Cubic Pb2LaNbO6 from first principles

This crystal was built from Ba2LaNbO6 (Fm-3m) by replacing Ba by Pb.

PBEsol: plane-wave DFT (our DFT code), gave the structure
HSE06@PBE: hybrid DFT (GPAW), at the PBEsol geometry
SevenNet-l3i5: machine-learned potential, relaxed for itself
r2SCAN: meta-GGA DFT (VASP), at the PBEsol geometry

Computing times, on virtual CPUs of a shared Intel Xeon (Granite Rapids) server
Method | k-points | One run
PBEsol (our DFT code) | 5×5×5 | 7.3 s on 1 CPU
r2SCAN (VASP) | 5×5×5 | not given
HSE06@PBE (GPAW) | 3×3×3 | not given
SevenNet-l3i5 | n/a | 1 s on 1 CPU
One run is the wall time to compute the 10-atom cell from scratch, at fixed geometry with those k-points, plus any analysis of its bands, orbitals and charges, which differs between methods.

A machine-learned potential finds that this structure, once disturbed, distorts and gains at least 171 meV per atom. Spin-orbit coupling is left out of the properties listed below, though the crystal holds Pb.

The crystal is cubic (Fm-3m). Its primitive cell in POSCAR format:
Pb2LaNbO6
1.0
0 4.2867 4.2867
4.2867 0 4.2867
4.2867 4.2867 0
O Nb Pb La
6 1 2 1
Direct
0.7302 0.2698 0.2698
0.2698 0.7302 0.7302
0.2698 0.7302 0.2698
0.7302 0.2698 0.7302
0.2698 0.2698 0.7302
0.7302 0.7302 0.2698
0.5 0.5 0.5
0.25 0.25 0.25
0.75 0.75 0.75
0 0 0

La has 6 O at 2.31 Å; Nb has 6 O at 1.97 Å.

Property | Method and value
Band gap (eV) | PBEsol gives 1.57, HSE06@PBE gives 2.85, r2SCAN gives 1.97
Formation energy (eV/atom) | PBEsol gives −2.129, SevenNet-l3i5 gives −2.072
Volume per atom (Å³) | PBEsol gives 15.75, SevenNet-l3i5 gives 16.45
Harmonic-mean electron mass (m_e) | PBEsol gives 0.279
Harmonic-mean hole mass (m_e) | PBEsol gives 0.55
Highest TO phonon at Γ (cm⁻¹) | PBEsol gives 828, SevenNet-l3i5 gives 776

In PBEsol the gap is direct; the valence edge is mainly O p; the conduction edge is mainly Pb p.

At 0 K, PBEsol finds it unstable, with imaginary vibration at the zone centre (down to 220i cm⁻¹).